Relaxed structures: SrC2

In SrC2, every Sr atom was replaced by Ca or Ba. Each began in the structure of SrC2, and the atoms and the lattice relaxed within its symmetry.

SrC2 (C2/c), relaxed in SCAN+rVV10 (VASP):
{"group": "C2/c", "cell": {"a": 7.001, "b": 4.451, "c": 7.644, "beta": 107.06}, "sites": [["C", "8f", 0.2203, 0.356, 0.9449], ["Sr", "4e", 0, 0.1791, 0.25]]}

CaC2 (C2/c), relaxed in SCAN+rVV10 (VASP):
{"group": "C2/c", "cell": {"a": 6.558, "b": 4.165, "c": 7.294, "beta": 106.61}, "sites": [["C", "8f", 0.2164, 0.3607, 0.9413], ["Ca", "4e", 0, 0.1747, 0.25]]}

BaC2 (C2/c), relaxed in HSE06 (VASP):
{"group": "C2/c", "cell": {"a": 7.743, "b": 4.615, "c": 8.494, "beta": 112.53}, "sites": [["Ba", "4e", 0, 0.1938, 0.75], ["C", "8f", 0.2482, 0.1664, 0.5574]]}

CaC2 (C2/c), held on the lattice of SrC2, relaxed in HSE06 (VASP):
{"group": "C2/c", "cell": {"a": 7.055, "b": 4.464, "c": 7.703, "beta": 107.2}, "sites": [["C", "8f", 0.2198, 0.3535, 0.9434], ["Ca", "4e", 0, 0.2163, 0.25]]}

CaC2 (C2/c), held on the lattice of SrC2, relaxed in PBEsol (Quantum ESPRESSO):
{"group": "C2/c", "cell": {"a": 6.949, "b": 4.368, "c": 7.729, "beta": 107.66}, "sites": [["C", "8f", 0.2242, 0.3523, 0.9392], ["Ca", "4e", 0, 0.2033, 0.25]]}

CaC2 (C2/c), held on the lattice of SrC2, relaxed in r2SCAN (VASP):
{"group": "C2/c", "cell": {"a": 7.049, "b": 4.457, "c": 7.722, "beta": 107.22}, "sites": [["C", "8f", 0.2223, 0.3532, 0.9423], ["Ca", "4e", 0, 0.2096, 0.25]]}

CaC2 (C2/c), held on the lattice of SrC2, relaxed in SCAN+rVV10 (VASP):
{"group": "C2/c", "cell": {"a": 7.0, "b": 4.451, "c": 7.644, "beta": 107.07}, "sites": [["C", "8f", 0.2227, 0.3553, 0.9434], ["Ca", "4e", 0, 0.2051, 0.25]]}
